Computed properties of FePd2SeS (Ima2)

FePd2SeS was derived from FePd2Se2 (Ibam) by replacing 50% of the Se by S in an ordered pattern.

How was it computed?
We optimised the atoms and lattice with plane-wave PBEsol in our DFT code, keeping the symmetry. We then ran the hybrid HSE06 (our DFT code) on the result. For comparison we relaxed it with the machine-learned potential PET-OMat-S.

Computing times, on virtual CPUs of a shared AMD EPYC server
Method | k-points | One run
PBEsol (our DFT code) | 9×9×9 | 2.3 min on 1 CPU
r2SCAN (VASP) | 9×9×9 | not given
r2SCAN-L (VASP) | 9×9×9 | not given
HSE06 (our DFT code) | 9×9×9 | 2.3 min on 16 CPUs
HSE12s (our DFT code) | 5×5×5 | 84 s on 4 CPUs
PET-OMat-S | n/a | under 1 s on 1 CPU
PBEsol+DMFT (w2dynamics) | 8×8×8 | not given
One run is the wall time to compute the 10-atom cell from scratch, at fixed geometry with those k-points, plus any analysis of its bands, orbitals and charges, which differs between methods. DMFT's k-points and times are for primitive cells, which can have fewer atoms, and one run covers its bands and all the iterations of its loop.

The properties listed below are for a state with no moment on Fe. The formation energy's elemental references include the S8 molecule. HSE06 tends to make a metal's bands too wide and its moments too large, so a GGA is often nearer to measurement. The density of states is a broadened average over interpolated bands, and can be 20% or more from the value at the Fermi level itself.

Where are the atoms?
data_FePd2SeS
_symmetry_space_group_name_H-M 'Ima2'
_symmetry_Int_Tables_number 46
_cell_length_a 4.966
_cell_length_b 10.168
_cell_length_c 5.762
_cell_angle_alpha 90
_cell_angle_beta 90
_cell_angle_gamma 90
loop_
_atom_site_label
_atom_site_fract_x
_atom_site_fract_y
_atom_site_fract_z
Fe1 0 0 0.2593
Se1 0.25 0.1472 0.0478
S1 0.75 0.1356 0.4508
Pd1 0.25 0.392 0.1307
Pd2 0.25 0.6224 0.3614

What does the calculation predict?
Method | Formation energy (eV/atom) | Volume per atom (Å³) | Bulk modulus (GPa) | Density of states within 0.4 eV of E_F (states/eV per atom)
PBEsol | −0.376 | 14.55 | n/a | 0.54
HSE06 | n/a | n/a | n/a | 0.26
PET-OMat-S | −0.280 | 15.36 | 116 | n/a

It has no band gap in PBEsol, and the states at the Fermi level are mainly Fe d and Pd d. It has none in HSE06 either. Dynamical mean-field theory (PBEsol+DMFT in w2dynamics; U = 6.6 eV and J = 0.82 eV on Fe d; U = 5.1 eV and J = 0.7 eV on Pd d; a static U of 3 eV on S p and 3 eV on Se p) describes the paramagnet at 600 K. Such results depend on U and J, and some true Mott insulators stay metals. The paramagnet is a Fermi liquid. It has a mass enhancement of 1.5 and no large unscreened d moment.

What is known of its stability?
At 0 K, PET-OMat-S finds no imaginary vibration in a supercell of 80 atoms. Its PBEsol energy of mixing from FePd2Se2 and FePd2S2 in the Ibam structure is +6 meV/atom.